Fe3SSe2 (P4/nmm)

The starting structure is that of FeSe (P4/nmm), with 1/3 of the Se replaced by S in one ordered arrangement.

Method
rev-vdW-DF2: plane-wave DFT (VASP), gave the structure

Computing times, on virtual CPUs of a shared server
Method | k-points | One run
rev-vdW-DF2 (VASP) | 8×8×2 | 4.9 min on 16 CPUs
One run is the wall time to compute the 12-atom cell from scratch, at fixed geometry with those k-points, plus any analysis of its bands, orbitals and charges, which differs between methods.

The density of states is a broadened average over interpolated bands, and can be 20% or more from the value at the Fermi level itself. The formation energy's elemental references include the S8 molecule. The spins were started parallel, and another order may lie lower.

Structure
The crystal is tetragonal (P4/nmm). Its primitive cell in fractional coordinates:
a, b, c = 3.625, 3.625, 15.829 Å; α, β, γ = 90°, 90°, 90°
S 0.5 0 0.4212
S 0 0.5 0.5788
Fe 0.5 0.5 0.6525
Fe 0 0 0.6525
Fe 0.5 0.5 0
Fe 0 0 0
Fe 0.5 0.5 0.3475
Fe 0 0 0.3475
Se 0.5 0 0.7426
Se 0 0.5 0.9107
Se 0.5 0 0.0893
Se 0 0.5 0.2574

Properties
Property | rev-vdW-DF2
Formation energy (eV/atom) | −0.396
Spin moment per atom (μB) | 0.01
Volume per atom (Å³) | 17.34
Density of states within 0.4 eV of E_F (states/eV per atom) | 0.72

It has no band gap in rev-vdW-DF2, and the states at the Fermi level are mainly Fe d.